Relaxed structures: Zr3Si3N8

Biaxial strain was applied to Zr3Si3N8 in the (0001) plane. Positive strain is tensile. Indices refer to the conventional cell of the ordered crystal (R3). The atoms and the rest of the lattice relaxed, so that the only stress is the imposed one.

Zr3Si3N8 (R3), -2.4% biaxial strain in the (0001) plane, relaxed in r2SCAN (VASP):
{"group": "R3", "cell": {"a": 9.02, "c": 6.808}, "sites": [["N", "3a", 0, 0, 0.5782], ["N", "3a", 0, 0, 0.9766], ["N", "9b", 0.0262, 0.4486, 0.0376], ["N", "9b", 0.1319, 0.791, 0.7744], ["Si", "9b", 0.056, 0.2175, 0.61], ["Zr", "9b", 0.0915, 0.5466, 0.7264]]}

Zr3Si3N8 (R3), -1.2% biaxial strain in the (0001) plane, relaxed in r2SCAN (VASP):
{"group": "R3", "cell": {"a": 9.131, "c": 6.761}, "sites": [["N", "3a", 0, 0, 0.5779], ["N", "3a", 0, 0, 0.9849], ["N", "9b", 0.0254, 0.4467, 0.0363], ["N", "9b", 0.13, 0.7909, 0.7731], ["Si", "9b", 0.0554, 0.2174, 0.609], ["Zr", "9b", 0.0923, 0.5492, 0.7274]]}

Zr3Si3N8 (R3), +1.2% biaxial strain in the (0001) plane, relaxed in r2SCAN (VASP):
{"group": "R3", "cell": {"a": 9.352, "c": 6.674}, "sites": [["N", "3a", 0, 0, 0.0066], ["N", "3a", 0, 0, 0.5779], ["N", "9b", 0, 0.5414, 0.4365], ["N", "9b", 0.0248, 0.4441, 0.0324], ["Si", "9b", 0.0533, 0.2172, 0.6061], ["Zr", "9b", 0.0939, 0.5575, 0.73]]}

Zr3Si3N8 (R3), +2.4% biaxial strain in the (0001) plane, relaxed in r2SCAN (VASP):
{"group": "R3", "cell": {"a": 9.463, "c": 6.628}, "sites": [["N", "3a", 0, 0, 0.0184], ["N", "3a", 0, 0, 0.5775], ["N", "9b", 0.0034, 0.5435, 0.4352], ["N", "9b", 0.0243, 0.4437, 0.03], ["Si", "9b", 0.0519, 0.2169, 0.6044], ["Zr", "9b", 0.0951, 0.563, 0.7318]]}

Zr3Si3N8 (R3), +2.4% biaxial strain in the (0001) plane, other dimensions held, relaxed in r2SCAN (VASP):
{"group": "R3", "cell": {"a": 9.463, "c": 6.714}, "sites": [["N", "3a", 0, 0, 0.0194], ["N", "3a", 0, 0, 0.58], ["N", "9b", 0.0043, 0.5441, 0.4347], ["N", "9b", 0.0261, 0.4438, 0.0301], ["Si", "9b", 0.0516, 0.2172, 0.6046], ["Zr", "9b", 0.0945, 0.563, 0.7308]]}
